Hexagonal TiCr2AlC2 from first principles

The starting structure is a calculated one from the Materials Cloud three-dimensional crystals database, as copied in the data set Massive Atomic Diversity.

The geometry is from PBEsol (our DFT code, 420 eV cutoff) under symmetry constraints. Values from the hybrid HSE06 (our DFT code) and the machine-learned potential PET-OMat-S follow a separate relaxation.

Computing times, on virtual CPUs of a shared AMD EPYC server
Method | k-points | One run
PBEsol (our DFT code) | 12×12×2 | 64 s on 1 CPU
r2SCAN (VASP) | 12×12×2 | not given
HSE06 (our DFT code) | 11×11×2 | 60 s on 8 CPUs
HSEsol (our DFT code) | 11×11×2 | 51 s on 8 CPUs
PET-OMat-S | n/a | under 1 s on 1 CPU
PBEsol+DMFT (w2dynamics) | 18×18×2 | not given
One run is the wall time to compute the 12-atom cell from scratch, at fixed geometry with those k-points, plus any analysis of its bands, orbitals and charges, which differs between methods. DMFT's k-points and times are for primitive cells, which can have fewer atoms, and one run covers its bands and all the iterations of its loop.

The formation energy's elemental references include diamond-cubic C. HSE06 tends to make a metal's bands too wide and its moments too large, so a GGA is often nearer to measurement. The spins were started parallel, and another order may lie lower.

The crystal is hexagonal (P63/mmc). Its primitive cell in extended XYZ format, in Å:
12
Lattice="2.8794 0 0 -1.4397 2.4936 0 0 0 17.6817" pbc="T T T"
C 0 1.662 10.165
C 1.44 0.831 7.517
C 1.44 0.831 1.324
C 0 1.662 16.358
Al 0 0 4.42
Al 0 0 13.261
Ti 0 0 0
Ti 0 0 8.841
Cr 0 1.662 2.334
Cr 1.44 0.831 15.348
Cr 1.44 0.831 11.175
Cr 0 1.662 6.507

Property | Method and value
Formation energy (eV/atom) | PBEsol gives −0.464, PET-OMat-S gives −0.424
Spin moment per atom (μB) | PBEsol gives 0.21, HSE06 gives 0.78
Volume per atom (Å³) | PBEsol gives 10.58, PET-OMat-S gives 10.96
Bulk modulus (GPa) | PBEsol gives 185, PET-OMat-S gives 157

It has no band gap in PBEsol, and the states at the Fermi level are mainly Cr d. It has none in HSE06 or HSEsol either. OFR2 in the program VASP has no result, as it failed a test of convergence. Dynamical mean-field theory (PBEsol+DMFT in w2dynamics; U = 4.5 eV and J = 0.7 eV on Cr d; U = 3.7 eV and J = 0.57 eV on Ti d) describes the paramagnet at 600 K. Such results depend on U and J. The paramagnet is a Fermi liquid. It has a mass enhancement of 1.5 and no large unscreened d moment.

The measured lattice constant a is 2.9259 Å at 295 K (Baudouin et al., 2026), while PBEsol gives 2.879 Å. The measured lattice constant c is 17.8687 Å at 295 K (Baudouin et al., 2026), while PBEsol gives 17.682 Å.

At 0 K, PET-OMat-S finds no imaginary vibration in a supercell of 48 atoms.